Monoclinic K3Mn6O13 from first principles

The starting structure is that of Na3Ti6O13 (C2/m), with Ti replaced by Mn, and Na replaced by K.

VASP relaxed the atoms and the lattice in PBE+U, with PBE PAW potentials (O, K_sv, Mn_pv), a 520 eV cutoff, Gaussian smearing of 0.05 eV, U = 3.9 eV on Mn d and 6×6×3 k-points along the computed cell's own vectors. r2SCAN was run once at that geometry, with no U, from the same starting spins. The spins are collinear and spin–orbit coupling is left out, so no moment has an orbital part. An atom's moment is the part within a sphere round it, so the atoms' moments needn't add up to the cell's. In a test, such moments on V to Ni lay typically 0.2 to 0.4 μB from measured ordered moments. In a test, a search of spin orders like the one below ended with antiparallel spins for three in four known antiferromagnets, and with parallel ones for seven in eight ferromagnets.

Computing times, on virtual CPUs of a shared Intel Xeon server
Method | k-points | Work | Runs | Total CPU time
PBE+U (VASP) | 6×6×3 | 1 cell of 22 atoms, relaxed | 6 | 6.3 h
r2SCAN (VASP) | 6×6×3 | 1 cell of 22 atoms, fixed geometry | 1 | 1.9 h
A total includes any relaxation, mostly from another method's geometry, and further runs for band edges, spin states, other properties or references, whose cells and meshes can differ.

In a metal, r2SCAN tends to overstate moments. The PBE+U formation energy is against the pure elements, each relaxed by the same method but with no U on Mn. It includes the fitted corrections of Wang et al. (2021) that the Materials Project uses: −0.687 eV for each O and −1.668 eV for each Mn. In a test on known compounds, such values lay typically 0.05 eV per atom from measured enthalpies, and over 0.18 in one case of ten. It doesn't show whether the crystal is stable against other compounds.

Net spin moment of the 22-atom cell: PBE+U gives 19.00 μB, r2SCAN gives 19.00 μB
Formation energy: PBE+U gives −1.836 eV/atom
Volume: PBE+U gives 12.02 Å³ per atom

In PBE+U the state given has parallel spins, and no gap or one of under 0.1 eV. Its spins started with sizes of 5 μB on Mn. The crystal was first relaxed from a start with parallel spins, and two other patterns of signs were then tried at that geometry. The first state is the one given. The nearest other had antiparallel spins that cancel, and lay 22 meV per atom of Mn above it. An order that wasn't tried may lie lower. The relaxation kept the symmetry of the atoms and their starting spins. Any distortions of under 0.02 Å were then averaged out.

The crystal is monoclinic (C2/m). Its 22-atom cell in JSON:
{"lattice_angstrom": [[0.0, -3.9567, 0.0], [-7.4875, 1.9784, -0.234], [1.5121, 0.0, -8.8786]], "species": ["O", "O", "O", "O", "O", "O", "O", "O", "O", "O", "O", "O", "O", "K", "K", "K", "Mn", "Mn", "Mn", "Mn", "Mn", "Mn"], "fractional": [[0.2393, 0.4786, 0.2425], [0.7607, 0.5214, 0.7575], [0.0746, 0.1491, 0.2992], [0.9254, 0.8509, 0.7008], [0.2966, 0.5931, 0.5727], [0.7034, 0.4069, 0.4273], [0.1303, 0.2606, 0.612], [0.8697, 0.7394, 0.388], [0.3556, 0.7112, 0.8816], [0.6444, 0.2888, 0.1184], [0.1632, 0.3265, 0.9118], [0.8368, 0.6735, 0.0882], [0.0, 0.0, 0.0], [0.4468, 0.8936, 0.1768], [0.5532, 0.1064, 0.8232], [0.5, 0.0, 0.5], [0.1208, 0.2415, 0.1048], [0.8792, 0.7585, 0.8952], [0.1787, 0.3575, 0.4335], [0.8213, 0.6425, 0.5665], [0.2361, 0.4721, 0.7671], [0.7639, 0.5279, 0.2329]]}

Spin moments in μB, in the same order of atoms:
PBE+U: −0.18 −0.18 −0.12 −0.12 −0.14 −0.14 −0.10 −0.10 −0.15 −0.15 −0.10 −0.10 −0.05 0.00 0.00 0.00 3.46 3.46 3.34 3.34 3.38 3.38
r2SCAN: −0.09 −0.09 0.01 0.01 −0.06 −0.06 0.03 0.03 −0.03 −0.03 0.10 0.10 0.10 0.00 0.00 0.00 3.16 3.16 3.05 3.05 3.04 3.04